Relaxed structures: ZrO2

In ZrO2, every O atom was replaced by S or Se. Each began in the structure of ZrO2, and the atoms and the lattice relaxed within its symmetry.

ZrS2 (P42/nmc), unstable to distortion according to a learned potential, relaxed in PBE (VASP):
{"group": "P4_2/nmc", "origin": 2, "cell": {"a": 4.417, "c": 6.404}, "sites": [["S", "4d", 0.25, 0.25, 0.0493], ["Zr", "2b", 0.25, 0.75, 0.75]]}

ZrSe2 (P42/nmc), unstable to distortion according to a learned potential, relaxed in PBE (VASP):
{"group": "P4_2/nmc", "origin": 2, "cell": {"a": 4.652, "c": 6.73}, "sites": [["Se", "4d", 0.25, 0.25, 0.0464], ["Zr", "2b", 0.25, 0.75, 0.75]]}
